Crystal record: HgTlGaSnBr4 (Cm)

This crystal was modelled from HgTl2SnBr4 (C2/m) by replacing 50% of the Tl by Al in an ordered pattern, then replacing Al by Ga.

The geometry is from r2SCAN (500 eV cutoff) under symmetry constraints. Values from the hybrid HSE06 and PBEsol follow a separate relaxation.

Computing times, on virtual CPUs of a shared Intel Xeon server
Method | k-points | One run
r2SCAN | 7×7×3 | 3.1 min on 2 CPUs
PBEsol | 7×7×3 | 2.8 min on 1 CPU
HSE06 | 4×4×2 | 3.1 min on 2 CPUs
HSEsol | 4×4×2 | 2.6 min on 2 CPUs
One run is the wall time to compute the 8-atom cell from scratch, at fixed geometry with those k-points, plus any analysis of its bands, orbitals and charges, which differs between methods. Semilocal runs correct the energies, forces and stresses of HSE06 and HSEsol for a coarse k-mesh, and a single run's time leaves them out.

Spin-orbit coupling is left out of the properties listed below, though the crystal holds Hg and Tl. The formation energy's elemental references include the Br2 molecule. The HSE06 k-mesh is coarse, which can put its gap about 0.05 eV off.

The crystal is monoclinic (Cm). Its primitive cell in JSON:
{"lattice_angstrom": [[6.8388, -2.1944, -0.1326], [6.8388, 2.1944, -0.1326], [-3.5371, 0.0, 8.7304]], "species": ["Br", "Br", "Br", "Br", "Sn", "Hg", "Ga", "Tl"], "fractional": [[0.1221, 0.1221, 0.428], [0.8741, 0.8741, 0.5607], [0.3518, 0.3518, 0.1734], [0.6701, 0.6701, 0.8268], [0.4984, 0.4984, 0.4971], [0.9899, 0.9899, 0.97], [0.3107, 0.3107, 0.8406], [0.6829, 0.6829, 0.2034]]}

Property | r2SCAN | HSE06 | PBEsol
Band gap (eV) | 1.72 | 2.26 | 1.21
Formation energy (eV/atom) | −0.759 | −0.697 | −0.687
Volume per atom (Å³) | 32.50 | 34.47 | 30.16
Bulk modulus (GPa) | n/a | n/a | 19

In r2SCAN the gap is indirect; the valence edge is mainly Br p, Ga s and Hg s.

At 0 K, r2SCAN finds no imaginary vibration at the zone centre, though PBEsol finds a vibration that is very soft or unstable.